Relaxed structures from a DFT study of Ge on Ga's site in Ga2O3 (C2/m)

They can include metastable forms and reference structures, such as a clean host or a free molecule. Learned potentials proposed many of the starting structures, and made any amorphous part.

A periodic cell (Ga31GeO48, net moment 1 μB), relaxed in DD-RSH-CAM:
80
Lattice="7.5168 1.5199 -5.6385 -6.1282 7.5993 -0.0024 4.7396 7.5993 5.6432" pbc="T T T"
O 3.435 6.082 -5.278
Ga 5.292 3.035 -4.613
Ga 5.33 6.076 -4.604
O 7.28 2.979 -4.251
O 1.151 7.664 -4.255
Ga 8.238 4.571 -3.972
Ga 2.108 6.072 -3.978
Ge 2.087 9.121 -3.971
O 5.024 1.523 -3.442
O 5.035 4.548 -3.45
O 5.012 7.599 -3.444
O 2.495 9.122 -2.27
O 2.508 3.05 -2.211
O 2.507 6.086 -2.2
O 8.639 7.598 -2.192
O 2.506 12.16 -2.195
Ga 5.433 4.558 -1.66
Ga -0.697 6.086 -1.657
Ga 5.436 7.598 -1.66
Ga -0.707 9.119 -1.653
Ga 5.435 10.642 -1.663
O 0.28 4.563 -1.37
O 6.411 6.078 -1.364
O 0.291 7.606 -1.376
O 6.412 9.12 -1.372
O 0.29 10.634 -1.378
O 6.414 12.161 -1.374
Ga 2.189 1.544 -1.061
Ga 2.193 4.561 -1.041
Ga 8.318 6.087 -1.03
Ga 2.187 7.579 -1.017
Ga 8.316 9.121 -1.043
Ga 2.188 10.665 -1.017
O 4.085 4.556 -0.371
O -2.057 6.097 -0.367
O 4.077 7.607 -0.381
O -2.062 9.1 -0.367
O 10.216 9.12 -0.36
O 4.078 10.638 -0.38
O 4.088 13.695 -0.358
O 2.043 9.124 0.333
O 2.041 3.032 0.362
O 2.044 6.075 0.367
O -4.144 7.598 0.444
O 8.158 7.604 0.376
O 8.161 10.639 0.363
O 2.044 12.168 0.372
Ga 3.934 6.075 1.038
Ga -2.164 7.598 1.05
Ga 3.937 9.121 1.029
Ga -2.193 10.638 1.037
Ga 3.934 12.169 1.043
Ga 3.903 15.209 1.032
O -0.276 4.553 1.365
O 5.839 6.079 1.378
O -0.265 7.598 1.361
O 5.839 9.12 1.372
O -0.281 10.634 1.355
O 5.846 12.175 1.36
Ga 0.705 6.075 1.667
Ga 6.815 7.6 1.673
Ga 0.71 9.121 1.654
Ga 6.812 10.644 1.653
Ga 0.689 12.157 1.656
O 3.615 4.555 2.199
O 3.616 7.602 2.191
O -2.512 9.115 2.194
O 3.624 10.641 2.19
O 3.645 13.699 2.198
O 1.128 9.117 3.436
O 1.129 12.149 3.433
O 1.099 15.199 3.465
Ga 4.039 7.6 3.97
Ga 4.04 10.642 3.974
Ga -2.09 12.158 3.978
O 5.018 9.12 4.29
O -1.109 13.679 4.288
Ga 0.807 10.632 4.594
Ga 0.805 13.654 4.582
O 2.702 10.628 5.278
